Ca5Se4Te (Immm)

Ca5Se4Te was modelled from Ba5Se4Te (Immm) by replacing Ba by Ca.

How was it computed?
We optimised the atoms and lattice with plane-wave r2SCAN in our DFT code, keeping the symmetry. We then ran G0W0@HSE06 (VASP) on the result. For comparison we relaxed it with PBEsol (our DFT code).

Computing times, on virtual CPUs of a shared AMD EPYC server
Method | k-points | One run
r2SCAN (our DFT code) | 6×6×6 | 2.3 min on 1 CPU
PBEsol (our DFT code) | 6×6×6 | 65 s on 1 CPU
TASK (GPAW) | 6×6×6 | not given
DD-r2SCANH (our DFT code) | 3×3×3 | 77 s on 2 CPUs
HSE06 (our DFT code) | 4×4×4 | 63 s on 4 CPUs
G0W0@HSE06 (VASP) | 2×2×2 | not given
evGW@r2SCAN (VASP) | 2×2×2 | not given
One run is the wall time to compute the 10-atom cell from scratch, at fixed geometry with those k-points, plus any analysis of its bands, orbitals and charges, which differs between methods. One run of DD-r2SCANH (our DFT code) leaves out the run for its permittivity. Semilocal runs correct the energies, forces and stresses of HSE06 (our DFT code) for a coarse k-mesh, and a single run's time leaves them out.

The G0W0@HSE06 gap is rough, as its basis and k-mesh aren't fully converged. Spin-orbit coupling is left out of the properties listed below, though the crystal holds Te.

Where are the atoms?
data_Ca5Se4Te
_symmetry_space_group_name_H-M 'Immm'
_symmetry_Int_Tables_number 71
_cell_length_a 4.253
_cell_length_b 6.044
_cell_length_c 21.318
_cell_angle_alpha 90
_cell_angle_beta 90
_cell_angle_gamma 90
loop_
_atom_site_label
_atom_site_fract_x
_atom_site_fract_y
_atom_site_fract_z
Se1 0.5 0 0.1013
Se2 0 0.5 0.2031
Te1 0 0.5 0
Ca1 0 0 0
Ca2 0 0 0.1986
Ca3 0 0 0.3924

What does the calculation predict?
Property | r2SCAN | G0W0@HSE06 | PBEsol
Band gap (eV) | 2.18 | 3.37 | 1.57
Formation energy (eV/atom) | −2.226 | n/a | −1.955
Volume per atom (Å³) | 27.40 | n/a | 26.45
Mean static permittivity | 11.6 | n/a | 12.6
Bulk modulus (GPa) | n/a | n/a | 49
Harmonic-mean hole mass (m_e) | 0.45 | n/a | 0.39

In r2SCAN the gap is indirect; the valence edge is mainly Te p and Se p; the conduction edge is mainly Ca d. evGW@r2SCAN tends to overestimate gaps. The self-consistent evGW@r2SCAN in the program VASP gives a band gap of 3.71 eV.

What is known of its stability?
At 0 K, r2SCAN finds no imaginary vibration at the zone centre.